Relaxed structures: Sb4S3Te3

In Sb4S3Te3, every Sb atom was replaced by As, In or Bi. Each began in the structure of Sb4S3Te3, and the atoms and the lattice relaxed within its symmetry.

Bi4S3Te3 (C2/m), relaxed in PBE+D3(BJ) (VASP):
{"group": "C2/m", "cell": {"a": 20.327, "b": 4.189, "c": 7.148, "beta": 94.44}, "sites": [["Bi", "4i", 0.093, 0.5, 0.1738], ["Bi", "4i", 0.1012, 0, 0.6865], ["S", "2a", 0, 0, 0], ["S", "4i", 0.1603, 0, 0.3591], ["Te", "2d", 0, 0.5, 0.5], ["Te", "4i", 0.1931, 0.5, 0.8696]]}

As4S3Te3 (C2/m), held on the lattice of Sb4S3Te3, relaxed in PBE+D3(BJ) (VASP):
{"group": "C2/m", "cell": {"a": 20.139, "b": 4.073, "c": 6.905, "beta": 94.47}, "sites": [["As", "4i", 0.0798, 0.5, 0.1706], ["As", "4i", 0.0937, 0, 0.6602], ["S", "2a", 0, 0, 0], ["S", "4i", 0.1431, 0, 0.3505], ["Te", "2d", 0, 0.5, 0.5], ["Te", "4i", 0.1719, 0.5, 0.8608]]}
